Relaxed structures: Sr2ZrTiO6

In Sr2ZrTiO6, one Sr atom in 8 was replaced by Ca or La. All runs used one cell of 40 atoms, in which the atoms and the lattice relaxed.

Ca substituting for Sr in Sr2ZrTiO6 (I4/m), 1 in 8, relaxed in r2SCAN (VASP):
{"group": "I-4", "cell": {"a": 7.966, "c": 16.211}, "sites": [["Ca", "2b", 0, 0, 0.5], ["O", "8g", 0.0074, 0.7047, 0.6269], ["O", "8g", 0.0075, 0.1988, 0.3793], ["O", "8g", 0.0076, 0.2069, 0.875], ["O", "8g", 0.0079, 0.704, 0.124], ["O", "8g", 0.245, 0.254, 0.2535], ["O", "8g", 0.2489, 0.7501, 0.5035], ["Sr", "2a", 0, 0, 0], ["Sr", "2c", 0, 0.5, 0.25], ["Sr", "2d", 0, 0.5, 0.75], ["Sr", "4e", 0, 0, 0.2504], ["Sr", "4f", 0, 0.5, 0.501], ["Ti", "8g", 0.2489, 0.2492, 0.3755], ["Zr", "8g", 0.2488, 0.7503, 0.3754]]}

Ca substituting for Sr in Sr2ZrTiO6 (I4/m), 1 in 8, relaxed in PBEsol (VASP):
{"group": "I-4", "cell": {"a": 7.922, "c": 16.15}, "sites": [["Ca", "2b", 0, 0, 0.5], ["O", "8g", 0.0075, 0.7019, 0.627], ["O", "8g", 0.0075, 0.1957, 0.3799], ["O", "8g", 0.0076, 0.2039, 0.8747], ["O", "8g", 0.0079, 0.7008, 0.1242], ["O", "8g", 0.2445, 0.2544, 0.2535], ["O", "8g", 0.2491, 0.2501, 0.9965], ["Sr", "2a", 0, 0, 0], ["Sr", "2c", 0, 0.5, 0.25], ["Sr", "2d", 0, 0.5, 0.75], ["Sr", "4e", 0, 0, 0.2506], ["Sr", "4f", 0, 0.5, 0.5009], ["Ti", "8g", 0.2489, 0.2494, 0.3756], ["Zr", "8g", 0.2488, 0.7501, 0.3753]]}

La substituting for Sr in Sr2ZrTiO6 (I4/m), 1 in 8, spin-polarized, relaxed in r2SCAN (VASP):
{"group": "I-4", "cell": {"a": 7.992, "c": 16.257}, "sites": [["La", "2b", 0, 0, 0.5], ["O", "8g", 0.0059, 0.198, 0.378], ["O", "8g", 0.0063, 0.7072, 0.6265], ["O", "8g", 0.0078, 0.2071, 0.8765], ["O", "8g", 0.0079, 0.7046, 0.1227], ["O", "8g", 0.2417, 0.7575, 0.5029], ["O", "8g", 0.2448, 0.2533, 0.2535], ["Sr", "2a", 0, 0, 0], ["Sr", "2c", 0, 0.5, 0.25], ["Sr", "2d", 0, 0.5, 0.75], ["Sr", "4e", 0, 0, 0.2506], ["Sr", "4f", 0, 0.5, 0.5016], ["Ti", "8g", 0.2497, 0.75, 0.6251], ["Zr", "8g", 0.2486, 0.2494, 0.1255]]}

La substituting for Sr in Sr2ZrTiO6 (I4/m), 1 in 8, spin-polarized, relaxed in PBEsol (VASP):
{"group": "I-4", "cell": {"a": 7.945, "c": 16.187}, "sites": [["La", "2b", 0, 0, 0.5], ["O", "8g", 0.0059, 0.1951, 0.3779], ["O", "8g", 0.0064, 0.7048, 0.6268], ["O", "8g", 0.008, 0.2049, 0.8767], ["O", "8g", 0.0081, 0.7021, 0.1225], ["O", "8g", 0.2407, 0.7584, 0.503], ["O", "8g", 0.2444, 0.2536, 0.2536], ["Sr", "2a", 0, 0, 0], ["Sr", "2c", 0, 0.5, 0.25], ["Sr", "2d", 0, 0.5, 0.75], ["Sr", "4e", 0, 0, 0.2505], ["Sr", "4f", 0, 0.5, 0.5019], ["Ti", "8g", 0.2495, 0.7502, 0.625], ["Zr", "8g", 0.2486, 0.2497, 0.1255]]}
